Relaxed structures: Sb2S3

In Sb2S3, one Sb atom in 16 (3-fold site) was replaced by V or Pt. All runs used one cell of 40 atoms, in which the atoms and the lattice relaxed.

Pt substituting for Sb (3-fold site) in Sb2S3 (Pnma), 1 in 16, relaxed in r2SCAN+rVV10:
40
Lattice="0 -7.7861 0 11.4105 0 -0.0392 -0.0357 3.8931 10.9222" pbc="T T T"
Sb 7.393 -4.868 0.382
Sb 7.393 -0.971 0.382
S 1.356 -4.613 0.703
S 1.356 -1.226 0.703
Pt 0.957 -6.813 1.183
S 5.13 -4.881 1.37
S 5.13 -0.958 1.37
Sb 11.316 -2.92 1.709
S 8.046 -6.813 2.108
S 7.982 -2.92 2.102
S 2.28 0.973 3.131
S 2.136 -2.92 3.309
Sb 5.936 -2.92 3.627
Sb 5.97 0.973 3.562
S 10.686 -4.949 4.12
S 10.686 -0.89 4.12
S 7.065 -4.859 4.833
S 7.065 -0.98 4.833
Sb 1.604 -4.897 4.892
Sb 1.604 -0.942 4.892
Sb 9.748 0.973 5.746
Sb 9.665 -2.92 5.963
S 4.233 -2.92 6.121
S 4.222 0.973 6.109
S 0.587 -2.92 6.854
S 0.569 0.973 6.865
Sb 5.35 -4.873 7.331
Sb 5.35 -0.966 7.331
S 9.08 -4.768 7.701
S 9.08 -1.072 7.701
S 3.295 -0.97 8.845
S 3.295 2.917 8.845
Sb 11.22 -0.925 8.963
Sb 11.22 2.872 8.963
S 6.218 -2.92 9.547
S 6.24 0.973 9.562
S 9.954 0.973 10.214
Sb 3.953 -2.92 10.546
S 10.569 -2.92 10.527
Sb 3.966 0.973 10.553

Pt substituting for Sb (3-fold site) in Sb2S3 (Pnma), 1 in 16, relaxed in rVV10:
40
Lattice="0 -7.9388 0 11.47 0 -0.0377 -0.034 3.9694 11.042" pbc="T T T"
Sb 7.454 -4.964 0.395
Sb 7.454 -0.99 0.395
S 1.376 -4.699 0.737
S 1.376 -1.255 0.737
Pt 1.003 -6.946 1.2
S 5.146 -4.975 1.412
S 5.146 -0.979 1.412
Sb 11.328 -2.977 1.741
S 8.14 -6.946 2.131
S 8.058 -2.977 2.137
S 2.363 0.992 3.168
S 2.209 -2.977 3.342
Sb 5.994 0.992 3.593
Sb 5.944 -2.977 3.674
S 10.739 -5.039 4.148
S 10.739 -0.916 4.148
Sb 1.642 -4.989 4.94
S 7.108 -4.953 4.906
Sb 1.642 -0.965 4.94
S 7.108 -1.001 4.906
Sb 9.774 0.992 5.812
Sb 9.699 -2.977 6.013
S 4.237 -2.977 6.178
S 4.227 0.992 6.158
S 0.597 -2.977 6.96
S 0.58 0.992 6.952
Sb 5.387 -4.971 7.406
Sb 5.387 -0.983 7.406
S 9.082 -4.87 7.782
S 9.082 -1.084 7.782
S 3.262 -0.991 8.94
S 3.262 2.976 8.94
Sb 11.277 -0.951 9.047
Sb 11.277 2.936 9.047
S 6.279 -2.977 9.618
S 6.28 0.992 9.636
S 9.985 0.992 10.346
Sb 3.962 -2.977 10.645
S 10.621 -2.977 10.661
Sb 3.962 0.992 10.657
